KFeGeO4 (P31c)

The starting structure is that of KAlSiO4 (P31c), with Al replaced by Fe, and Si replaced by Ge.

Method
VASP relaxed the atoms and the lattice in PBE+U, with PBE PAW potentials (O, K_sv, Fe_pv, Ge_d), a 520 eV cutoff, Gaussian smearing of 0.05 eV, U = 5.3 eV on Fe d and 4×3×3 k-points along the computed cell's own vectors. r2SCAN was run once at that geometry, with no U, from the same starting spins. The spins are collinear and spin–orbit coupling is left out, so no moment has an orbital part. An atom's moment is the part within a sphere round it, so the atoms' moments needn't add up to the cell's. In a test, such moments on V to Ni lay typically 0.2 to 0.4 μB from measured ordered moments. In a test, a search of spin orders like the one below ended with antiparallel spins for three in four known antiferromagnets, and with parallel ones for seven in eight ferromagnets.

Computing times, on virtual CPUs of a shared Intel Xeon server
Method | k-points | Work | Runs | Total CPU time
PBE+U (VASP) | 4×3×3 | 1 cell of 28 atoms, relaxed | 8 | 5.1 h
r2SCAN (VASP) | 4×3×3 | 1 cell of 28 atoms, fixed geometry | 1 | 2.1 h
A total includes any relaxation, mostly from another method's geometry, and further runs for band edges, spin states, other properties or references, whose cells and meshes can differ.

A machine-learned potential finds that the relaxed structure, once disturbed, distorts and gains about 9 meV per atom or more. The PBE+U formation energy is against the pure elements, each relaxed by the same method but with no U on Fe. It includes the fitted corrections of Wang et al. (2021) that the Materials Project uses: −0.687 eV for each O and −2.256 eV for each Fe. In a test on known compounds, such values lay typically 0.05 eV per atom from measured enthalpies, and over 0.18 in one case of ten. It doesn't show whether the crystal is stable against other compounds.

Results
Property | Method and value
Net spin moment of the 28-atom cell | PBE+U gives 0.00 μB, r2SCAN gives 0.00 μB
Formation energy | PBE+U gives −2.006 eV/atom
Volume | PBE+U gives 17.22 Å³ per atom

In PBE+U the state given has antiparallel spins that cancel, and a gap at the computed k-points. Its spins started with sizes of 5 μB on Fe. The cell was doubled to hold this order. The crystal was first relaxed from a start with parallel spins, and two other patterns of signs were then tried at that geometry. The lower lay 11 meV per atom of Fe below the first state, so it was relaxed in its turn and is the one given. The first had parallel spins, with a net moment of 20.00 μB for this cell. An order that wasn't tried may lie lower. The relaxation kept the symmetry of the atoms and their starting spins. Any distortions of under 0.02 Å were then averaged out.

Structure
The crystal is trigonal (P31c). Its 28-atom cell in POSCAR format:
KFeGeO4
1.0
-5.4444 0 0
0 0 -9.393
0 -9.43 0
O K Fe Ge
16 4 4 4
Direct
0.5 0.2434 0.8333
0 0.7434 0.6667
0.8316 0.4994 0.8172
0.8584 0.4994 0.5072
0.31 0.4994 0.6756
0.81 0.9994 0.8244
0.3584 0.9994 0.9928
0.3316 0.9994 0.6828
0 0.2434 0.3333
0.5 0.7434 0.1667
0.3316 0.4994 0.3172
0.3584 0.4994 0.0072
0.81 0.4994 0.1756
0.31 0.9994 0.3244
0.8584 0.9994 0.4928
0.8316 0.9994 0.1828
0 0.2498 0
0 0.7498 0
0.5 0.2498 0.5
0.5 0.7498 0.5
0 0.9418 0.6667
0.5 0.4418 0.8333
0.5 0.9418 0.1667
0 0.4418 0.3333
0.5 0.0557 0.8333
0 0.5557 0.6667
0 0.0557 0.3333
0.5 0.5557 0.1667

Spin moments in μB, in the same order of atoms:
PBE+U: −0.12 0.12 −0.11 0.12 −0.12 0.12 −0.12 0.11 0.12 −0.12 0.11 −0.12 0.12 −0.12 0.12 −0.11 0.00 0.00 0.00 0.00 4.24 −4.24 −4.24 4.24 −0.01 0.01 0.01 −0.01
r2SCAN: −0.15 0.15 −0.14 0.15 −0.15 0.15 −0.15 0.14 0.15 −0.15 0.14 −0.15 0.15 −0.15 0.15 −0.14 0.00 0.00 0.00 0.00 4.04 −4.04 −4.04 4.04 −0.01 0.01 0.01 −0.01